Crystal record: AgGaC4P2N2 (Cmm2)

AgGaC4P2N2 was derived from AgBC4N4 (P-43m) by replacing 50% of the N by P in an ordered pattern, then replacing B by Ga.

We optimised the atoms and lattice with plane-wave PBEsol in our DFT code, keeping the symmetry. We then ran the hybrid HSE06 (our DFT code) on the result.

Computing times, on virtual CPUs of a shared AMD EPYC server
Method | k-points | One run
PBEsol (our DFT code) | 4×4×4 | 39 s on 1 CPU
r2SCAN (our DFT code) | 4×4×4 | 34 s on 1 CPU
HSE06 (our DFT code) | 2×2×2 | 28 s on 1 CPU
DD-PBE0 (our DFT code) | 2×2×2 | 36 s on 1 CPU
One run is the wall time to compute the 10-atom cell from scratch, at fixed geometry with those k-points, plus any analysis of its bands, orbitals and charges, which differs between methods. One run of DD-PBE0 (our DFT code) leaves out the run for its permittivity.

The formation energy's elemental references include diamond-cubic C and orthorhombic P.

The crystal is orthorhombic (Cmm2). Its primitive cell in JSON:
{"lattice_angstrom": [[6.4278, 0.0, 0.0], [0.0, 6.4847, 0.4439], [0.0, 0.4439, 6.4847]], "species": ["Ga", "C", "C", "C", "C", "P", "P", "N", "N", "Ag"], "fractional": [[0.4938, 0.5, 0.5], [0.334, 0.3334, 0.3334], [0.334, 0.6666, 0.6666], [0.6834, 0.6833, 0.3167], [0.6834, 0.3167, 0.6833], [0.2042, 0.1999, 0.1999], [0.2042, 0.8001, 0.8001], [0.7898, 0.793, 0.207], [0.7898, 0.207, 0.793], [0.9833, 0.0, 0.0]]}

Band gap (eV): PBEsol gives 3.25, HSE06 gives 4.33
Formation energy (eV/atom): PBEsol gives 0.824
Volume per atom (Å³): PBEsol gives 26.90
Harmonic-mean electron mass (m_e): PBEsol gives 1.650

In PBEsol the gap is direct; the valence edge is mainly C p and P p; the conduction edge is mainly P p and C p. The hybrid DD-PBE0 in our DFT code disagrees on the band gap, giving 5.91 eV. OFR2 in the program VASP has no result, as it failed a test of convergence.

At 0 K, PBEsol finds a vibration that is very soft or unstable. In PBEsol it is unstable against its elements.